Relaxed structures: NiWO4

In NiWO4, one Ni atom in 4 was replaced by Cr or Ga. All runs used one cell of 24 atoms, in which the atoms and the lattice relaxed.

NiWO4 (P2/c), spin-polarized, relaxed in PBE (VASP):
{"group": "P2/c", "cell": {"a": 4.615, "b": 5.713, "c": 4.964, "beta": 90.12}, "sites": [["Ni", "2f", 0.5, 0.3465, 0.25], ["O", "4g", 0.2207, 0.1101, 0.4298], ["O", "4g", 0.2604, 0.3774, 0.905], ["W", "2e", 0, 0.1771, 0.75]]}

Cr substituting for Ni in NiWO4 (P2/c), 1 in 4, spin-polarized, relaxed in PBE (VASP):
24
Lattice="-4.6049 0 4.9607 4.6271 0 4.9898 -4.616 5.6946 -0.0145" pbc="T T T"
W 0.003 1.009 1.244
Ni -2.312 3.719 1.245
O -1.203 2.149 1.998
O -5.607 5.088 2.129
O 1.058 0.678 2.876
O -3.409 3.57 2.948
Ni -2.3 1.984 3.724
W -4.609 4.699 3.722
O -5.826 3.505 4.448
O -1.19 3.57 4.5
O -1.02 0.617 4.636
O 3.575 0.678 4.601
O -8.224 5.088 5.291
O -3.591 5.053 5.326
O 1.221 2.109 5.396
O -3.396 2.149 5.45
W 0.014 0.97 6.219
Ni -2.288 3.719 6.204
O -1.194 2.109 7.042
O -5.613 5.053 7.083
O 1.048 0.617 7.803
O -3.378 3.505 7.961
Cr -2.289 1.998 8.699
W -4.595 4.699 8.687

Ga substituting for Ni in NiWO4 (P2/c), 1 in 4, spin-polarized, relaxed in PBE (VASP):
24
Lattice="-4.6017 0 4.9518 4.6441 0 4.9995 -4.6229 5.7058 -0.0238" pbc="T T T"
W 0.005 1.012 1.244
Ni -2.315 3.734 1.253
O -1.196 2.152 1.999
O -5.607 5.104 2.124
O 1.066 0.672 2.87
O -3.417 3.579 2.951
Ni -2.296 1.99 3.72
W -4.627 4.699 3.722
O -5.837 3.52 4.454
O -1.174 3.579 4.488
O -1.008 0.625 4.637
O 3.589 0.672 4.617
O -8.23 5.104 5.268
O -3.585 5.075 5.312
O 1.235 2.129 5.411
O -3.395 2.152 5.441
W 0.026 0.976 6.22
Ni -2.276 3.734 6.186
O -1.182 2.129 7.028
O -5.607 5.075 7.079
O 1.061 0.625 7.802
O -3.356 3.52 7.938
Ga -2.274 1.913 8.695
W -4.566 4.699 8.669
